Relaxed structures: TiMoH

In TiMoH, every Ti atom was replaced by V, Mn or Zr. Each began in the structure of TiMoH, and the atoms and the lattice relaxed within its symmetry.

TiMoH (Cm), unstable to distortion according to a learned potential, relaxed in PBEsol (VASP):
{"group": "Cm", "cell": {"a": 4.741, "b": 3.087, "c": 4.563, "beta": 96.89}, "sites": [["H", "2a", 0.4981, 0.5, 0.9937], ["Mo", "2a", 0.2695, 0, 0.7372], ["Ti", "2a", 0.2324, 0.5, 0.2691]]}

VMoH (Cm), held on the lattice of TiMoH, relaxed in PBEsol (VASP):
{"group": "Cm", "cell": {"a": 4.741, "b": 3.087, "c": 4.563, "beta": 96.9}, "sites": [["H", "2a", 0.032, 0, 0.0406], ["Mo", "2a", 0.2505, 0, 0.71], ["V", "2a", 0.2175, 0.5, 0.2494]]}
